Relaxed structures: KMgLaMoO6

In KMgLaMoO6, every K atom was replaced by Na, Rb or Tl. Each began in the structure of KMgLaMoO6, and the atoms and the lattice relaxed within its symmetry.

TlMgLaMoO6 (F-43m), held on the lattice of KMgLaMoO6, relaxed in PBE (VASP):
{"group": "F-43m", "cell": {"a": 7.946}, "sites": [["La", "4c", 0.25, 0.25, 0.25], ["Mg", "4a", 0, 0, 0], ["Mo", "4b", 0, 0, 0.5], ["O", "24f", 0, 0, 0.258], ["Tl", "4d", 0.25, 0.25, 0.75]]}
